Relaxed structures: LiEuO2

Films of LiEuO2 with (100) faces were cut to different thicknesses. Each has the bulk's composition, and bare surfaces. The in-plane lattice was held at the bulk's, and all atoms relaxed.

LiEuO2 (Pnma), spin-polarized, relaxed in PBEsol:
{"group": "Pnma", "cell": {"a": 11.294, "b": 3.431, "c": 5.307}, "sites": [["Eu", "4c", 0.1394, 0.75, 0.5461], ["Li", "4c", 0.0666, 0.25, 0.0963], ["O", "4c", 0.0251, 0.25, 0.7452], ["O", "4c", 0.2028, 0.25, 0.3041]]}

LiEuO2 (Pnma), spin-polarized, relaxed in r2SCAN:
{"group": "Pnma", "cell": {"a": 11.361, "b": 3.462, "c": 5.342}, "sites": [["Eu", "4c", 0.1401, 0.75, 0.5467], ["Li", "4c", 0.0644, 0.25, 0.0971], ["O", "4c", 0.0288, 0.25, 0.748], ["O", "4c", 0.1996, 0.25, 0.3047]]}

The (100) surface of LiEuO2 (Pnma), 5.6 Å film, spin-polarized, relaxed in PBEsol:
8
Lattice="3.4305 0 0 0 5.3074 0 0 0 18.0803" pbc="T T F"
O 2.573 1.325 6.9
Li 2.573 4.913 6.869
Eu 0.858 2.245 7.919
O 2.573 3.771 8.243
O 0.858 1.117 9.838
Eu 2.573 4.898 10.162
Li 0.858 2.259 11.211
O 0.858 3.979 11.181

The (100) surface of LiEuO2 (Pnma), 5.6 Å film, spin-polarized, relaxed in r2SCAN:
8
Lattice="3.4614 0 0 0 5.3431 0 0 0 18.0803" pbc="T T F"
O 2.596 1.326 6.918
Li 2.596 4.951 6.867
Eu 0.865 2.262 7.911
O 2.596 3.797 8.227
O 0.865 1.125 9.853
Eu 2.596 4.934 10.17
Li 0.865 2.279 11.214
O 0.865 3.997 11.163

The (100) surface of LiEuO2 (Pnma), 11.3 Å film, spin-polarized, relaxed in PBEsol:
16
Lattice="3.4305 0 0 0 5.3074 0 0 0 23.7279" pbc="T T F"
O 2.573 1.459 6.812
Li 2.573 5.047 7
Eu 0.858 2.364 7.834
O 2.573 3.841 8.337
O 0.858 1.109 9.635
Eu 2.573 5.086 10.263
Li 0.858 2.13 11.185
O 0.858 4.008 11.539
O 2.573 1.3 12.189
Li 2.573 3.178 12.543
Eu 0.858 0.221 13.465
O 2.573 4.198 14.092
O 0.858 1.467 15.391
Eu 2.573 2.943 15.894
Li 0.858 0.261 16.728
O 0.858 3.848 16.916

The (100) surface of LiEuO2 (Pnma), 11.3 Å film, spin-polarized, relaxed in r2SCAN:
16
Lattice="3.4614 0 0 0 5.3431 0 0 0 23.7279" pbc="T T F"
O 2.596 1.44 6.828
Li 2.596 5.061 6.965
Eu 0.865 2.363 7.826
O 2.596 3.859 8.304
O 0.865 1.108 9.663
Eu 2.596 5.111 10.246
Li 0.865 2.142 11.202
O 0.865 4.018 11.499
O 2.596 1.325 12.229
Li 2.596 3.201 12.526
Eu 0.865 0.232 13.482
O 2.596 4.235 14.065
O 0.865 1.484 15.424
Eu 2.596 2.98 15.902
Li 0.865 0.282 16.763
O 0.865 3.903 16.9

The (100) surface of LiEuO2 (Pnma), 16.9 Å film, spin-polarized, relaxed in PBEsol:
24
Lattice="3.4305 0 0 0 5.3074 0 0 0 29.3755" pbc="T T F"
O 2.573 1.409 6.809
Li 2.573 4.997 7.006
Eu 0.858 2.314 7.83
O 2.573 3.787 8.341
O 0.858 1.059 9.63
Eu 2.573 5.04 10.266
Li 0.858 2.099 11.173
O 0.858 3.971 11.552
O 2.573 1.264 12.162
Li 2.573 3.133 12.603
Eu 0.858 0.196 13.443
O 2.573 4.214 14.147
O 0.858 1.56 15.229
Eu 2.573 2.849 15.933
Li 0.858 0.479 16.772
O 0.858 3.918 17.214
O 2.573 1.318 17.823
Li 2.573 4.753 18.202
Eu 0.858 2.386 19.109
O 2.573 3.713 19.746
O 0.858 1.134 21.035
Eu 2.573 4.968 21.546
Li 0.858 2.343 22.37
O 0.858 4.062 22.567

The (100) surface of LiEuO2 (Pnma), 16.9 Å film, spin-polarized, relaxed in r2SCAN:
24
Lattice="3.4614 0 0 0 5.3431 0 0 0 29.3755" pbc="T T F"
O 2.596 1.396 6.81
Li 2.596 5.017 6.953
Eu 0.865 2.32 7.808
O 2.596 3.815 8.291
O 0.865 1.067 9.643
Eu 2.596 5.071 10.232
Li 0.865 2.118 11.177
O 0.865 3.988 11.499
O 2.596 1.293 12.191
Li 2.596 3.164 12.57
Eu 0.865 0.206 13.442
O 2.596 4.254 14.111
O 0.865 1.583 15.264
Eu 2.596 2.878 15.934
Li 0.865 0.492 16.805
O 0.865 3.964 17.185
O 2.596 1.316 17.876
Li 2.596 4.789 18.198
Eu 0.865 2.399 19.144
O 2.596 3.738 19.733
O 0.865 1.143 21.085
Eu 2.596 4.991 21.568
Li 0.865 2.346 22.423
O 0.865 4.067 22.566
